RbCsHg2As2 (P-3m1)

RbCsHg2As2 was built from RbKZn2P2 (P-3m1) by replacing K by Cs, then replacing P by As, then replacing Zn by Hg.

r2SCAN: meta-GGA DFT (our DFT code), gave the structure
HSE06: hybrid DFT (our DFT code), relaxed for itself
PBEsol: plane-wave DFT (our DFT code), relaxed for itself
SevenNet-l3i5: machine-learned potential, relaxed for itself

Computing times, on virtual CPUs of a shared AMD EPYC server
Method | k-points | One run
r2SCAN (our DFT code) | 11×11×4 | 83 s on 1 CPU
r2SCAN (GPAW) | 11×11×4 | not given
PBEsol (our DFT code) | 11×11×4 | 46 s on 1 CPU
r2SCAN+D3(BJ) (GPAW) | 11×11×4 | not given
TASK (VASP) | 11×11×4 | not given
PBE0 (our DFT code) | 4×4×2 | 46 s on 1 CPU
HSE06 (our DFT code) | 10×10×4 | 36 s on 12 CPUs
SevenNet-l3i5 | n/a | under 1 s on 1 CPU
One run is the wall time to compute the 6-atom cell from scratch, at fixed geometry with those k-points, plus any analysis of its bands, orbitals and charges, which differs between methods. Semilocal runs correct the energies, forces and stresses of PBE0 (our DFT code) for a coarse k-mesh, and a single run's time leaves them out.

A review of the runs doubts the band gap from PBE0 (our DFT code), as the k-mesh, or the interpolation on it, may be too coarse.

The crystal is trigonal (P-3m1). Its primitive cell in extended XYZ format, in Å:
6
Lattice="4.5939 0 0 -2.297 3.9784 0 -0.0001 0 11.0874" pbc="T T T"
As 0 2.652 8.416
As 2.297 1.326 2.671
Cs 0 0 5.544
Hg 0 2.652 2.643
Hg 2.297 1.326 8.444
Rb 0 0 0

Property | Method and value
Formation energy (eV/atom) | r2SCAN gives −0.461, HSE06 gives −0.415, PBEsol gives −0.366, SevenNet-l3i5 gives −0.374
Volume per atom (Å³) | r2SCAN gives 33.77, HSE06 gives 34.19, PBEsol gives 32.82, SevenNet-l3i5 gives 35.26
Bulk modulus (GPa) | HSE06 gives 27, PBEsol gives 29, SevenNet-l3i5 gives 23
Shear modulus (GPa) | HSE06 gives 16, PBEsol gives 16, SevenNet-l3i5 gives 11
Debye temperature from elasticity (K) | HSE06 gives 165, PBEsol gives 164, SevenNet-l3i5 gives 136
Highest TO phonon at Γ (cm⁻¹) | r2SCAN gives 142, HSE06 gives 143, PBEsol gives 151, SevenNet-l3i5 gives 129

It has no band gap in r2SCAN. It has none in HSE06 either. PBE0 typically makes a semiconductor's gap 0.5 eV too wide. The hybrid PBE0 in our DFT code disagrees on the band gap, giving 0.45 eV.

At 0 K, r2SCAN finds no imaginary vibration at the zone centre.